Relaxed structures: CrTe

Films of CrTe with (10-10) faces were cut to different thicknesses. Each has the bulk's composition, and bare surfaces. The in-plane lattice was held at the bulk's, and all atoms relaxed.

The (10-10) surface of CrTe (P63/mmc), 3.5 Å film, spin-polarized, relaxed in PBEsol (GPAW):
4
Lattice="4.032 0 0 0 5.9286 0 0 0 15.3312" pbc="T T F"
Te 0 4.446 6.529
Cr 2.016 0 7.666
Cr 2.016 2.964 7.666
Te 0 1.482 8.802

The (10-10) surface of CrTe (P63/mmc), 7.0 Å film, spin-polarized, relaxed in PBEsol (GPAW):
8
Lattice="4.032 0 0 0 5.9286 0 0 0 18.8279" pbc="T T F"
Te 0 4.446 6.476
Cr 2.016 3.032 7.72
Cr 2.016 5.861 7.72
Te 0 1.482 8.727
Te 2.016 4.446 10.101
Cr 0 0.067 11.108
Cr 0 2.897 11.108
Te 2.016 1.482 12.352

The (10-10) surface of CrTe (P63/mmc), 10.5 Å film, spin-polarized, relaxed in PBEsol (GPAW):
12
Lattice="4.032 0 0 0 5.9286 0 0 0 22.3247" pbc="T T F"
Te 0 4.446 6.465
Cr 2.016 3.016 7.709
Cr 2.016 5.877 7.709
Te 0 1.482 8.791
Te 2.016 4.446 10.052
Cr 0 0 11.162
Cr 0 2.964 11.162
Te 2.016 1.482 12.273
Te 0 4.446 13.534
Cr 2.016 0.052 14.616
Cr 2.016 2.913 14.616
Te 0 1.482 15.86

The (10-10) surface of CrTe (P63/mmc), 14.0 Å film, spin-polarized, relaxed in PBEsol (GPAW):
16
Lattice="4.032 0 0 0 5.9286 0 0 0 25.8215" pbc="T T F"
Te 0 4.446 6.461
Cr 2.016 3.013 7.699
Cr 2.016 5.88 7.699
Te 0 1.482 8.792
Te 2.016 4.446 10.049
Cr 0 0.004 11.169
Cr 0 2.961 11.169
Te 2.016 1.482 12.323
Te 0 4.446 13.499
Cr 2.016 2.968 14.652
Cr 2.016 5.925 14.652
Te 0 1.482 15.772
Te 2.016 4.446 17.029
Cr 0 0.049 18.122
Cr 0 2.916 18.122
Te 2.016 1.482 19.361
